Relaxed structures: Mn2CoGa

Biaxial strain was applied to Mn2CoGa in the (001) plane. Positive strain is tensile. The atoms and the rest of the lattice relaxed, so that the only stress is the imposed one.

Mn2CoGa (F-43m), spin-polarized, relaxed in LDA (VASP) (doubtful):
{"group": "F-43m", "cell": {"a": 5.584}, "sites": [["Co", "4b", 0, 0, 0.5], ["Ga", "4d", 0.25, 0.25, 0.75], ["Mn", "4a", 0, 0, 0], ["Mn", "4c", 0.25, 0.25, 0.25]]}

Mn2CoGa (F-43m), spin-polarized, relaxed in mBEEF (VASP):
{"group": "F-43m", "cell": {"a": 5.874}, "sites": [["Co", "4b", 0, 0, 0.5], ["Ga", "4c", 0.25, 0.25, 0.25], ["Mn", "4a", 0, 0, 0], ["Mn", "4d", 0.25, 0.25, 0.75]]}

Mn2CoGa (F-43m), spin-polarized, relaxed in rSCAN (VASP):
{"group": "F-43m", "cell": {"a": 5.883}, "sites": [["Co", "4b", 0, 0, 0.5], ["Ga", "4c", 0.25, 0.25, 0.25], ["Mn", "4a", 0, 0, 0], ["Mn", "4d", 0.25, 0.25, 0.75]]}

Mn2CoGa (F-43m), +1.2% biaxial strain in the (001) plane, spin-polarized, relaxed in r2SCAN (our DFT code):
{"group": "I-4m2", "cell": {"a": 4.217, "c": 5.778}, "sites": [["Co", "2b", 0, 0, 0.5], ["Ga", "2d", 0, 0.5, 0.75], ["Mn", "2a", 0, 0, 0], ["Mn", "2c", 0, 0.5, 0.25]]}

Mn2CoGa (F-43m), +1.2% biaxial strain in the (001) plane, spin-polarized, relaxed in PBEsol (our DFT code) (doubtful):
{"group": "I-4m2", "cell": {"a": 4.053, "c": 5.588}, "sites": [["Co", "2b", 0, 0, 0.5], ["Ga", "2c", 0, 0.5, 0.25], ["Mn", "2a", 0, 0, 0], ["Mn", "2d", 0, 0.5, 0.75]]}

Mn2CoGa (F-43m), +1.2% biaxial strain in the (001) plane, spin-polarized, relaxed in LDA (VASP) (doubtful):
{"group": "I-4m2", "cell": {"a": 3.996, "c": 5.506}, "sites": [["Co", "2b", 0, 0, 0.5], ["Ga", "2d", 0, 0.5, 0.75], ["Mn", "2a", 0, 0, 0], ["Mn", "2c", 0, 0.5, 0.25]]}

Mn2CoGa (F-43m), +1.2% biaxial strain in the (001) plane, spin-polarized, relaxed in mBEEF (VASP):
{"group": "I-4m2", "cell": {"a": 4.203, "c": 5.763}, "sites": [["Co", "2b", 0, 0, 0.5], ["Ga", "2c", 0, 0.5, 0.25], ["Mn", "2a", 0, 0, 0], ["Mn", "2d", 0, 0.5, 0.75]]}

Mn2CoGa (F-43m), +1.2% biaxial strain in the (001) plane, spin-polarized, relaxed in rSCAN (VASP):
{"group": "I-4m2", "cell": {"a": 4.21, "c": 5.767}, "sites": [["Co", "2b", 0, 0, 0.5], ["Ga", "2d", 0, 0.5, 0.75], ["Mn", "2a", 0, 0, 0], ["Mn", "2c", 0, 0.5, 0.25]]}

Mn2CoGa (F-43m), +1.2% biaxial strain in the (001) plane, spin-polarized, relaxed in HSE06 (our DFT code):
{"group": "I-4m2", "cell": {"a": 4.429, "c": 5.846}, "sites": [["Co", "2b", 0, 0, 0.5], ["Ga", "2d", 0, 0.5, 0.75], ["Mn", "2a", 0, 0, 0], ["Mn", "2c", 0, 0.5, 0.25]]}

Mn2CoGa (F-43m), +2.4% biaxial strain in the (001) plane, spin-polarized, relaxed in r2SCAN (our DFT code):
{"group": "I-4m2", "cell": {"a": 4.267, "c": 5.675}, "sites": [["Co", "2b", 0, 0, 0.5], ["Ga", "2c", 0, 0.5, 0.25], ["Mn", "2a", 0, 0, 0], ["Mn", "2d", 0, 0.5, 0.75]]}

Mn2CoGa (F-43m), +2.4% biaxial strain in the (001) plane, spin-polarized, relaxed in PBEsol (our DFT code) (doubtful):
{"group": "I-4m2", "cell": {"a": 4.101, "c": 5.523}, "sites": [["Co", "2b", 0, 0, 0.5], ["Ga", "2d", 0, 0.5, 0.75], ["Mn", "2a", 0, 0, 0], ["Mn", "2c", 0, 0.5, 0.25]]}

Mn2CoGa (F-43m), +2.4% biaxial strain in the (001) plane, spin-polarized, relaxed in LDA (VASP) (doubtful):
{"group": "I-4m2", "cell": {"a": 4.043, "c": 5.437}, "sites": [["Co", "2b", 0, 0, 0.5], ["Ga", "2d", 0, 0.5, 0.75], ["Mn", "2a", 0, 0, 0], ["Mn", "2c", 0, 0.5, 0.25]]}

Mn2CoGa (F-43m), +2.4% biaxial strain in the (001) plane, spin-polarized, relaxed in mBEEF (VASP):
{"group": "I-4m2", "cell": {"a": 4.253, "c": 5.651}, "sites": [["Co", "2b", 0, 0, 0.5], ["Ga", "2c", 0, 0.5, 0.25], ["Mn", "2a", 0, 0, 0], ["Mn", "2d", 0, 0.5, 0.75]]}

Mn2CoGa (F-43m), +2.4% biaxial strain in the (001) plane, spin-polarized, relaxed in rSCAN (VASP):
{"group": "I-4m2", "cell": {"a": 4.26, "c": 5.662}, "sites": [["Co", "2b", 0, 0, 0.5], ["Ga", "2c", 0, 0.5, 0.25], ["Mn", "2a", 0, 0, 0], ["Mn", "2d", 0, 0.5, 0.75]]}

Mn2CoGa (F-43m), +2.4% biaxial strain in the (001) plane, spin-polarized, relaxed in HSE06 (our DFT code):
{"group": "I-4m2", "cell": {"a": 4.481, "c": 5.746}, "sites": [["Co", "2b", 0, 0, 0.5], ["Ga", "2c", 0, 0.5, 0.25], ["Mn", "2a", 0, 0, 0], ["Mn", "2d", 0, 0.5, 0.75]]}

Mn2CoGa (F-43m), +3.6% biaxial strain in the (001) plane, spin-polarized, relaxed in r2SCAN (our DFT code):
{"group": "I-4m2", "cell": {"a": 4.317, "c": 5.583}, "sites": [["Co", "2b", 0, 0, 0.5], ["Ga", "2c", 0, 0.5, 0.25], ["Mn", "2a", 0, 0, 0], ["Mn", "2d", 0, 0.5, 0.75]]}

Mn2CoGa (F-43m), +3.6% biaxial strain in the (001) plane, spin-polarized, relaxed in PBEsol (our DFT code) (doubtful):
{"group": "I-4m2", "cell": {"a": 4.149, "c": 5.465}, "sites": [["Co", "2b", 0, 0, 0.5], ["Ga", "2c", 0, 0.5, 0.25], ["Mn", "2a", 0, 0, 0], ["Mn", "2d", 0, 0.5, 0.75]]}

Mn2CoGa (F-43m), +3.6% biaxial strain in the (001) plane, spin-polarized, relaxed in LDA (VASP) (doubtful):
{"group": "I-4m2", "cell": {"a": 4.091, "c": 5.377}, "sites": [["Co", "2b", 0, 0, 0.5], ["Ga", "2d", 0, 0.5, 0.75], ["Mn", "2a", 0, 0, 0], ["Mn", "2c", 0, 0.5, 0.25]]}

Mn2CoGa (F-43m), +3.6% biaxial strain in the (001) plane, spin-polarized, relaxed in mBEEF (VASP):
{"group": "I-4m2", "cell": {"a": 4.303, "c": 5.559}, "sites": [["Co", "2b", 0, 0, 0.5], ["Ga", "2d", 0, 0.5, 0.75], ["Mn", "2a", 0, 0, 0], ["Mn", "2c", 0, 0.5, 0.25]]}

Mn2CoGa (F-43m), +3.6% biaxial strain in the (001) plane, spin-polarized, relaxed in rSCAN (VASP):
{"group": "I-4m2", "cell": {"a": 4.31, "c": 5.571}, "sites": [["Co", "2b", 0, 0, 0.5], ["Ga", "2c", 0, 0.5, 0.25], ["Mn", "2a", 0, 0, 0], ["Mn", "2d", 0, 0.5, 0.75]]}

Mn2CoGa (F-43m), +3.6% biaxial strain in the (001) plane, spin-polarized, relaxed in HSE06 (our DFT code):
{"group": "I-4m2", "cell": {"a": 4.534, "c": 5.67}, "sites": [["Co", "2b", 0, 0, 0.5], ["Ga", "2c", 0, 0.5, 0.25], ["Mn", "2a", 0, 0, 0], ["Mn", "2d", 0, 0.5, 0.75]]}

Mn2CoGa (F-43m), +3.6% biaxial strain in the (001) plane, other dimensions held, spin-polarized, relaxed in r2SCAN (our DFT code):
{"group": "I-4m2", "cell": {"a": 4.317, "c": 5.893}, "sites": [["Co", "2b", 0, 0, 0.5], ["Ga", "2c", 0, 0.5, 0.25], ["Mn", "2a", 0, 0, 0], ["Mn", "2d", 0, 0.5, 0.75]]}

Mn2CoGa (F-43m), +3.6% biaxial strain in the (001) plane, other dimensions held, spin-polarized, relaxed in PBEsol (our DFT code) (doubtful):
{"group": "I-4m2", "cell": {"a": 4.149, "c": 5.664}, "sites": [["Co", "2b", 0, 0, 0.5], ["Ga", "2c", 0, 0.5, 0.25], ["Mn", "2a", 0, 0, 0], ["Mn", "2d", 0, 0.5, 0.75]]}

Mn2CoGa (F-43m), +3.6% biaxial strain in the (001) plane, other dimensions held, spin-polarized, relaxed in LDA (VASP) (doubtful):
{"group": "I-4m2", "cell": {"a": 4.091, "c": 5.584}, "sites": [["Co", "2b", 0, 0, 0.5], ["Ga", "2d", 0, 0.5, 0.75], ["Mn", "2a", 0, 0, 0], ["Mn", "2c", 0, 0.5, 0.25]]}

Mn2CoGa (F-43m), +3.6% biaxial strain in the (001) plane, other dimensions held, spin-polarized, relaxed in mBEEF (VASP):
{"group": "I-4m2", "cell": {"a": 4.303, "c": 5.874}, "sites": [["Co", "2b", 0, 0, 0.5], ["Ga", "2d", 0, 0.5, 0.75], ["Mn", "2a", 0, 0, 0], ["Mn", "2c", 0, 0.5, 0.25]]}

Mn2CoGa (F-43m), +3.6% biaxial strain in the (001) plane, other dimensions held, spin-polarized, relaxed in rSCAN (VASP):
{"group": "I-4m2", "cell": {"a": 4.31, "c": 5.884}, "sites": [["Co", "2b", 0, 0, 0.5], ["Ga", "2c", 0, 0.5, 0.25], ["Mn", "2a", 0, 0, 0], ["Mn", "2d", 0, 0.5, 0.75]]}

Mn2CoGa (F-43m), +3.6% biaxial strain in the (001) plane, other dimensions held, spin-polarized, relaxed in HSE06 (our DFT code) (doubtful):
{"group": "I-4m2", "cell": {"a": 4.534, "c": 6.189}, "sites": [["Co", "2b", 0, 0, 0.5], ["Ga", "2c", 0, 0.5, 0.25], ["Mn", "2a", 0, 0, 0], ["Mn", "2d", 0, 0.5, 0.75]]}
